Relaxed structures: YSc2In2N5

The amount of Ti in YSc2In2N5 was varied, by putting it in place of one Sc atom (site 1 of 2) in cells of 30 and 20 atoms. In each cell the atoms and the lattice relaxed.

Ti substituting for Sc (site 1 of 2) in YSc2In2N5 (R3m), 16.7% Ti, relaxed in r2SCAN (VASP):
30
Lattice="-0.002 -5.7002 -0.0001 -4.931 2.8484 -0.0005 1.6421 -0.9497 -13.2904" pbc="T T T"
Y -0.003 -3.803 -13.27
Y -1.647 -0.953 -13.265
Y -3.289 1.897 -13.272
N -1.646 -2.854 -11.837
N -3.289 -0.002 -11.838
N -0.006 -0.004 -11.837
Sc -3.292 -1.906 -10.567
Sc 0 -1.9 -10.576
Sc -1.65 0.949 -10.572
N -3.29 -3.799 -9.289
N 0.004 -3.811 -9.255
N -1.655 -0.955 -9.254
In -1.64 -2.862 -7.978
In -3.294 0.026 -7.976
In -0.005 -0.018 -7.976
N 0.033 -1.894 -6.564
N -3.296 -2.021 -6.511
N -1.714 0.967 -6.543
Sc 0.008 -3.763 -5.352
Sc -1.632 -0.91 -5.352
Ti -3.253 -3.681 -5.346
N -1.738 -2.92 -4.192
N 0.073 -0.065 -4.179
N -3.293 0.018 -4.136
In -3.293 -1.899 -2.72
In 0.026 -1.897 -2.723
In -1.664 0.943 -2.723
N -0.011 -3.804 -1.46
N -1.638 -0.958 -1.46
N -3.288 -3.8 -1.425

Ti substituting for Sc (site 1 of 2) in YSc2In2N5 (R3m), 16.7% Ti, relaxed in PBEsol (VASP):
30
Lattice="-0.0026 -5.6711 0.0002 -4.905 2.8333 -0.0009 1.6327 -0.944 -13.1928" pbc="T T T"
Y -0.005 -3.783 -13.169
Y -1.639 -0.949 -13.166
Y -3.273 1.887 -13.173
N -1.639 -2.84 -11.748
N -3.273 -0.001 -11.749
N -0.007 -0.004 -11.748
Sc -3.276 -1.897 -10.492
Sc -0.001 -1.89 -10.5
Sc -1.642 0.944 -10.496
N -3.275 -3.779 -9.229
N 0.002 -3.792 -9.198
N -1.649 -0.95 -9.198
In -1.632 -2.847 -7.922
In -3.279 0.024 -7.919
In -0.007 -0.018 -7.919
N -3.28 -2.006 -6.455
N 0.028 -1.885 -6.51
N -1.707 0.964 -6.487
Ti -3.232 -3.653 -5.306
Sc 0.01 -3.739 -5.312
Sc -1.622 -0.901 -5.313
N -1.728 -2.907 -4.172
N 0.073 -0.066 -4.159
N -3.276 0.013 -4.112
In -3.277 -1.891 -2.696
In 0.024 -1.889 -2.7
In -1.654 0.935 -2.7
N -3.271 -3.782 -1.408
N -0.012 -3.785 -1.441
N -1.63 -0.955 -1.441
